Relaxed structures: Co4GeSi3

One point defect at a time was put into Co4GeSi3: Ge vacancy; H interstitial. The perfect cell has 32 atoms. Its lattice was held, and the atoms relaxed.

A neutral H interstitial in Co4GeSi3 (R3), 32-atom cell, relaxed in PBEsol (Quantum ESPRESSO):
33
Lattice="-6.253 3.6102 -2.5696 -6.253 -3.6102 2.5696 0 7.2204 2.5696" pbc="T T T"
Si -7.238 2.409 -1.697
Co -5.375 1.307 -0.892
Co -8.709 4.003 -0.901
Co -4.704 5.536 -0.896
Ge -9.378 1.806 -0.088
Ge -3.142 1.808 -0.083
Ge -6.278 7.304 -0.085
Co -6.262 3.605 0.137
H -5.952 5.206 0.149
Si -0.606 1.464 0.805
Si -7.24 -1.217 0.867
Si -10.961 -0.232 0.867
Si -4.706 -0.225 0.884
Si -6.828 1.445 0.884
Si -10.376 4.199 0.879
Si -4.064 4.175 0.895
Si -7.922 5.18 0.894
Si -1.593 5.188 0.866
Si -3.698 6.882 0.881
Co -5.365 -2.307 1.658
Co -8.716 0.39 1.671
Co -4.698 1.94 1.671
Co -8.507 3.097 1.668
Co -2.219 3.088 1.677
Co -11.838 5.825 1.666
Co -5.572 5.813 1.665
Co -7.821 7.341 1.671
Co -1.576 7.351 1.658
Ge -6.264 3.611 2.486
Co -6.258 0.002 2.709
Co -9.399 5.419 2.71
Co -3.13 5.42 2.702
Si -3.705 3.275 3.444
